ErNi2Sb2 (P4/nmm)

The starting structure is Materials Project mp-1079414.

Method
VASP relaxed the atoms and the lattice in PBE, with PBE PAW potentials (Ni_pv, Sb, Er_3), a 520 eV cutoff, Gaussian smearing of 0.1 eV and 6×6×3 k-points along the computed cell's own vectors. The spins are collinear and spin–orbit coupling is left out, so no moment has an orbital part. An atom's moment is the part within a sphere round it, so the atoms' moments needn't add up to the cell's.

Computing times, on virtual CPUs of a shared server
Method | k-points | Work | Runs | Total CPU time
PBE (VASP) | 6×6×3 | 1 cell of 10 atoms, relaxed | 7 | 2.1 h
A total includes any relaxation, mostly from another method's geometry, and further runs for band edges, spin states, other properties or references, whose cells and meshes can differ.

The 4f electrons of Er are frozen in the core, as in Er³⁺, so no computed moment includes theirs. By Hund's rules the free ion has 9 μB, from spin and orbit together, and a crystal's field can lower that. The PBE formation energy is against the pure elements, each relaxed by the same method, and has no fitted corrections. In a test on known compounds, such values lay typically 0.05 eV per atom from measured enthalpies, and over 0.18 in one case of ten. It doesn't show whether the crystal is stable against other compounds.

Structure
The crystal is tetragonal (P4/nmm). Its 10-atom cell in JSON:
{"lattice_angstrom": [[4.3764, 0.0, 0.0], [0.0, 4.3764, 0.0], [0.0, 0.0, 10.0944]], "species": ["Ni", "Ni", "Ni", "Ni", "Sb", "Sb", "Sb", "Sb", "Er", "Er"], "fractional": [[0.0, 0.0, 0.0], [0.5, 0.5, 0.0], [0.0, 0.5, 0.6299], [0.5, 0.0, 0.3701], [0.0, 0.0, 0.5], [0.5, 0.5, 0.5], [0.0, 0.5, 0.8722], [0.5, 0.0, 0.1278], [0.0, 0.5, 0.229], [0.5, 0.0, 0.771]]}

Spin moments in μB, without the 4f electrons of Er, in the same order of atoms:
PBE: 0.00 0.00 0.00 0.00 0.00 0.00 0.00 0.00 0.00 0.00

Results
Property | Method and value
Net spin moment of the 10-atom cell, without the 4f electrons of Er | PBE gives 0.00 μB
Formation energy | PBE gives −0.524 eV/atom
Volume | PBE gives 19.33 Å³ per atom

In PBE the state given has no atom with a moment of 0.1 μB or more, and no gap or one of under 0.1 eV. Its spins started with sizes of 1.5 μB on Ni. The crystal was first relaxed from a start with parallel spins, and two other patterns of signs were then tried at that geometry. Both ended with much the same moments as the first. An order that wasn't tried may lie lower. The relaxation kept the symmetry of the atoms and their starting spins. Any distortions of under 0.02 Å were then averaged out.